Computed properties of Bi2Sb6Se5STe6 (Pm)

This crystal was built from BiSb3Se3Te3 (R3m; itself made from BiSb3Te6 by substitution) by replacing 16.7% of the Se by S in an ordered pattern.

We optimised the atoms and lattice with plane-wave PBE+D3(BJ) in VASP, keeping the symmetry. We then ran the hybrid HSE06@PBE (GPAW) on the result.

Computing times, on virtual CPUs of a shared server
Method | k-points | One run
PBE+D3(BJ) (VASP) | 6×3×1 | not given
r2SCAN+D4 (VASP) | 6×3×1 | not given
HSE06@PBE (GPAW) | 3×2×1 | 2.8 min on 6 CPUs
One run is the wall time to compute the 20-atom cell from scratch, at fixed geometry with those k-points, plus any analysis of its bands, orbitals and charges, which differs between methods.

Spin-orbit coupling is left out of the properties listed below, though the crystal holds Bi and Te. The formation energy's elemental references include the S8 molecule.

The crystal is monoclinic (Pm). Its primitive cell in fractional coordinates:
a, b, c = 4.163, 7.216, 19.517 Å; α, β, γ = 97.12°, 90°, 90°
S 0.5 0.8957 0.1822
Se 0 0.3955 0.1915
Se 0 0.1032 0.313
Se 0.5 0.6065 0.3133
Se 0.5 0.9991 0.4927
Se 0 0.4976 0.4923
Sb 0 0.3028 0.9074
Sb 0.5 0.8014 0.9093
Sb 0 0.7092 0.1157
Sb 0.5 0.1984 0.1175
Sb 0 0.1958 0.5843
Sb 0.5 0.6949 0.5839
Te 0 0.8931 0.6752
Te 0.5 0.3936 0.6757
Te 0.5 0.1037 0.8166
Te 0 0.6045 0.8168
Te 0 0.0038 0.0118
Te 0.5 0.5034 0.0136
Bi 0 0.7995 0.3939
Bi 0.5 0.2983 0.393

At 0 K, the machine-learned potential MACE-MPA-0+D3(BJ) finds no imaginary vibration in a supercell of 40 atoms. Its PBE+D3(BJ) energy of mixing from BiSb3Se3Te3 and BiSb3S3Te3 in the R3m structure is +3 meV/atom.

Band gap (eV): PBE+D3(BJ) gives 0.33, HSE06@PBE gives 0.66
Formation energy (eV/atom): PBE+D3(BJ) gives −0.228
Volume per atom (Å³): PBE+D3(BJ) gives 29.09

In PBE+D3(BJ) the gap is direct in this ordered cell; the conduction edge is mainly Sb p and Te s.